Crystal record: TiVSiGe (Pmmm)

This crystal was built from TiVSi2 (Pmm2; itself made from TiSi by substitution) by making a 2 + 2 superlattice of Si and Ge (001) planes (on the ordered crystal's own axes).

How was it computed?
Structure relaxed by r2SCAN in the program VASP. Relaxed separately: PBEsol (GPAW) and the machine-learned potential PET-OMat-S.

Computing times, on virtual CPUs of a shared server
Method | k-points | One run
r2SCAN (VASP) | 10×8×2 | not given
r2SCAN (GPAW) | 10×8×2 | 9.7 min on 8 CPUs
PBEsol (GPAW) | 10×8×2 | 5.4 min on 8 CPUs
revTPSS (VASP) | 10×8×2 | not given
PET-OMat-S | n/a | under 1 s on 1 CPU
One run is the wall time to compute the 16-atom cell from scratch, at fixed geometry with those k-points, plus any analysis of its bands, orbitals and charges, which differs between methods.

A machine-learned potential finds that this structure, once disturbed, distorts and gains at least 30 meV per atom. The density of states is a broadened average over interpolated bands, and can be 20% or more from the value at the Fermi level itself. The k-mesh alone can make changes of about 3% in the density of states, so its trend here is hardly resolved.

Where are the atoms?
The crystal is orthorhombic (Pmmm). Its primitive cell in extended XYZ format, in Å:
16
Lattice="0 -3.496 0 -4.4248 0 0 0 0 -14.8574" pbc="T T T"
Ge -0.225 -1.748 -13.063
Ge -2.437 0 -9.262
Ge -2.437 0 -13.024
Ge -0.225 -1.748 -9.224
Si -0.225 -1.748 -5.547
Si -2.437 0 -1.923
Si -2.437 0 -5.506
Si -0.225 -1.748 -1.881
Ti -2.437 -1.748 -0.092
Ti -2.437 -1.748 -7.337
Ti -0.225 0 -3.714
Ti -0.225 0 -11.143
V -0.225 0 -0.107
V -0.225 0 -7.322
V -2.437 -1.748 -3.714
V -2.437 -1.748 -11.143

What does the calculation predict?
Formation energy (eV/atom): r2SCAN gives −0.351, PBEsol gives −0.418, PET-OMat-S gives −0.349
Volume per atom (Å³): r2SCAN gives 14.36, PBEsol gives 14.16, PET-OMat-S gives 14.60
Density of states within 0.4 eV of E_F (states/eV per atom): r2SCAN gives 0.57, PBEsol gives 0.65

It has no band gap in r2SCAN, and the states at the Fermi level are mainly V d and Ti d.

What is known of its stability?
At 0 K, PET-OMat-S finds it unstable, with imaginary vibration at the zone centre (down to 75i cm⁻¹).